Relaxed structures: WMo3S4Se2Te2

In WMo3S4Se2Te2, every W atom was replaced by Nb, Ta or Re. Each began in the structure of WMo3S4Se2Te2, and the atoms and the lattice relaxed within its symmetry.

WMo3S4Se2Te2 (P3m1), relaxed in rVV10:
{"group": "P3m1", "cell": {"a": 3.335, "c": 26.2}, "sites": [["Mo", "1a", 0, 0, 0.4874], ["Mo", "1b", "1/3", "2/3", 0.2454], ["Mo", "1b", "1/3", "2/3", 0.7443], ["S", "1b", "1/3", "2/3", 0.0616], ["S", "1b", "1/3", "2/3", 0.4287], ["S", "1b", "1/3", "2/3", 0.5461], ["S", "1b", "1/3", "2/3", 0.9437], ["Se", "1a", 0, 0, 0.1808], ["Se", "1a", 0, 0, 0.3101], ["Te", "1a", 0, 0, 0.6705], ["Te", "1a", 0, 0, 0.8181], ["W", "1a", 0, 0, 0.0026]]}

WMo3S4Se2Te2 (P3m1), relaxed in HSE06+D3(BJ):
{"group": "P3m1", "cell": {"a": 3.217, "c": 24.944}, "sites": [["Mo", "1a", 0, 0, 0.4886], ["Mo", "1b", "1/3", "2/3", 0.2455], ["Mo", "1b", "1/3", "2/3", 0.7445], ["S", "1b", "1/3", "2/3", 0.0625], ["S", "1b", "1/3", "2/3", 0.4278], ["S", "1b", "1/3", "2/3", 0.5494], ["S", "1b", "1/3", "2/3", 0.9399], ["Se", "1a", 0, 0, 0.1789], ["Se", "1a", 0, 0, 0.3121], ["Te", "1a", 0, 0, 0.6687], ["Te", "1a", 0, 0, 0.8201], ["W", "1a", 0, 0, 0.0013]]}

NbMo3S4Se2Te2 (P3m1), relaxed in r2SCAN+D3(BJ):
{"group": "P3m1", "cell": {"a": 3.322, "c": 25.78}, "sites": [["Mo", "1a", 0, 0, 0.4875], ["Mo", "1b", "1/3", "2/3", 0.2451], ["Mo", "1b", "1/3", "2/3", 0.7454], ["Nb", "1a", 0, 0, 0.0018], ["S", "1b", "1/3", "2/3", 0.0619], ["S", "1b", "1/3", "2/3", 0.429], ["S", "1b", "1/3", "2/3", 0.546], ["S", "1b", "1/3", "2/3", 0.9413], ["Se", "1a", 0, 0, 0.1811], ["Se", "1a", 0, 0, 0.3089], ["Te", "1a", 0, 0, 0.6722], ["Te", "1a", 0, 0, 0.8189]]}

NbMo3S4Se2Te2 (P3m1), relaxed in HSE06+D3(BJ):
{"group": "P3m1", "cell": {"a": 3.25, "c": 24.795}, "sites": [["Mo", "1a", 0, 0, 0.4884], ["Mo", "1b", "1/3", "2/3", 0.2451], ["Mo", "1b", "1/3", "2/3", 0.7454], ["Nb", "1a", 0, 0, 0.0009], ["S", "1b", "1/3", "2/3", 0.0636], ["S", "1b", "1/3", "2/3", 0.4276], ["S", "1b", "1/3", "2/3", 0.5492], ["S", "1b", "1/3", "2/3", 0.9379], ["Se", "1a", 0, 0, 0.1785], ["Se", "1a", 0, 0, 0.3115], ["Te", "1a", 0, 0, 0.6695], ["Te", "1a", 0, 0, 0.8218]]}

TaMo3S4Se2Te2 (P3m1), relaxed in r2SCAN+D3(BJ):
{"group": "P3m1", "cell": {"a": 3.318, "c": 25.853}, "sites": [["Mo", "1a", 0, 0, 0.4876], ["Mo", "1b", "1/3", "2/3", 0.2456], ["Mo", "1b", "1/3", "2/3", 0.7448], ["S", "1b", "1/3", "2/3", 0.0617], ["S", "1b", "1/3", "2/3", 0.4291], ["S", "1b", "1/3", "2/3", 0.5459], ["S", "1b", "1/3", "2/3", 0.9417], ["Se", "1a", 0, 0, 0.1818], ["Se", "1a", 0, 0, 0.3093], ["Ta", "1a", 0, 0, 0.0018], ["Te", "1a", 0, 0, 0.6718], ["Te", "1a", 0, 0, 0.8181]]}

TaMo3S4Se2Te2 (P3m1), relaxed in HSE06+D3(BJ):
{"group": "P3m1", "cell": {"a": 3.252, "c": 24.845}, "sites": [["Mo", "1a", 0, 0, 0.4884], ["Mo", "1b", "1/3", "2/3", 0.2457], ["Mo", "1b", "1/3", "2/3", 0.7446], ["S", "1b", "1/3", "2/3", 0.0637], ["S", "1b", "1/3", "2/3", 0.4277], ["S", "1b", "1/3", "2/3", 0.549], ["S", "1b", "1/3", "2/3", 0.9382], ["Se", "1a", 0, 0, 0.1793], ["Se", "1a", 0, 0, 0.3119], ["Ta", "1a", 0, 0, 0.0011], ["Te", "1a", 0, 0, 0.6689], ["Te", "1a", 0, 0, 0.8207]]}

ReMo3S4Se2Te2 (P3m1), unstable to distortion according to a learned potential, relaxed in r2SCAN+D3(BJ):
{"group": "P3m1", "cell": {"a": 3.314, "c": 25.674}, "sites": [["Mo", "1a", 0, 0, 0.4878], ["Mo", "1b", "1/3", "2/3", 0.2434], ["Mo", "1b", "1/3", "2/3", 0.7465], ["Re", "1a", 0, 0, 0.002], ["S", "1b", "1/3", "2/3", 0.0577], ["S", "1b", "1/3", "2/3", 0.4291], ["S", "1b", "1/3", "2/3", 0.5466], ["S", "1b", "1/3", "2/3", 0.9462], ["Se", "1a", 0, 0, 0.1792], ["Se", "1a", 0, 0, 0.3078], ["Te", "1a", 0, 0, 0.6731], ["Te", "1a", 0, 0, 0.8198]]}

ReMo3S4Se2Te2 (P3m1), unstable to distortion according to a learned potential, relaxed in HSE06+D3(BJ):
{"group": "P3m1", "cell": {"a": 3.254, "c": 24.638}, "sites": [["Mo", "1a", 0, 0, 0.4887], ["Mo", "1b", "1/3", "2/3", 0.2434], ["Mo", "1b", "1/3", "2/3", 0.7465], ["Re", "1a", 0, 0, 0.0011], ["S", "1b", "1/3", "2/3", 0.0591], ["S", "1b", "1/3", "2/3", 0.4278], ["S", "1b", "1/3", "2/3", 0.5497], ["S", "1b", "1/3", "2/3", 0.9431], ["Se", "1a", 0, 0, 0.1766], ["Se", "1a", 0, 0, 0.3104], ["Te", "1a", 0, 0, 0.6704], ["Te", "1a", 0, 0, 0.8225]]}
